Computed properties of Cr6PdPtN2 (Fm-3m)

Cr6PdPtN2 was built from Cr3PtN (Pm-3m) by replacing 50% of the Pt by Pd in an ordered pattern.

Method
We optimised the atoms and lattice with plane-wave r2SCAN in our DFT code, keeping the symmetry. For comparison we relaxed it with the hybrid HSE06 (our DFT code) and PBEsol (our DFT code).

Computing times, on virtual CPUs of a shared AMD EPYC server
Method | k-points | One run
r2SCAN (our DFT code) | 8×8×8 | 71 s on 1 CPU
r2SCAN (VASP) | 8×8×8 | not given
PBEsol (our DFT code) | 8×8×8 | 20 s on 1 CPU
MS-B86bl (VASP) | 8×8×8 | not given
revTPSS (VASP) | 8×8×8 | not given
HSE06 (our DFT code) | 8×8×8 | 2 min on 8 CPUs
PBEsol+DMFT (w2dynamics) | 14×14×14 | not given
One run is the wall time to compute the 10-atom cell from scratch, at fixed geometry with those k-points, plus any analysis of its bands, orbitals and charges, which differs between methods. DMFT's k-points and times are for primitive cells, which can have fewer atoms, and one run covers its bands and all the iterations of its loop.

The properties listed below are for a state with no moment on Cr. Bulk Cr6PdPtN2 was computed without spin, since parallel spins gain little or nothing in it. At its relaxed geometry under PBEsol, an antiparallel start keeps its moments and ends about 15 meV per magnetic atom lower, which may be the k-mesh's error, so whether it is magnetic is left open. HSE06 tends to make a metal's bands too wide and its moments too large, so a GGA is often nearer to measurement. The density of states is a broadened average over interpolated bands, and can be 20% or more from the value at the Fermi level itself.

Structure
The crystal is cubic (Fm-3m). Its primitive cell in POSCAR format:
Cr6PdPtN2
1.0
3.8065 0 3.8065
0 3.8065 3.8065
-3.8065 0 3.8065
N Cr Pd Pt
2 6 1 1
Direct
0.25 0.5 0.75
0.75 0.5 0.25
0 0.5 0
0.5 0.5 0.5
0.5 0 0
0 0 0.5
0 0.5 0.5
0.5 0.5 0
0 0 0
0.5 0 0.5

Properties
Property | Method and value
Formation energy (eV/atom) | r2SCAN gives −0.101, HSE06 gives 0.438, PBEsol gives −0.344
Volume per atom (Å³) | r2SCAN gives 11.03, HSE06 gives 10.90, PBEsol gives 10.86
Bulk modulus (GPa) | HSE06 gives 286, PBEsol gives 296
Density of states within 0.4 eV of E_F (states/eV per atom) | r2SCAN gives 1.22, HSE06 gives 0.59, PBEsol gives 1.27
Shear modulus (GPa) | HSE06 gives 196, PBEsol gives 164

It has no band gap in r2SCAN, and the states at the Fermi level are mainly Cr d. It has none in HSE06 either. The machine-learned potential MACE-MPA-0 disagrees on the bulk modulus, giving 151 GPa. Dynamical mean-field theory (PBEsol+DMFT in w2dynamics; U = 5.7 eV and J = 0.7 eV on Cr d; U = 5.2 eV and J = 0.7 eV on Pd d; a static U of 6 eV on N p) describes the paramagnet at 600 K. Such results depend on U and J, and some true Mott insulators stay metals. The paramagnet is a metal whose quasiparticles are damped, so its mass enhancement is rough. It has a mass enhancement of 2.1 and unscreened d moments of up to 1.0 μB.

Stability
At 0 K, r2SCAN finds it unstable, with imaginary vibration at the zone centre (down to 89i cm⁻¹), though HSE06 finds no imaginary vibration at the zone centre.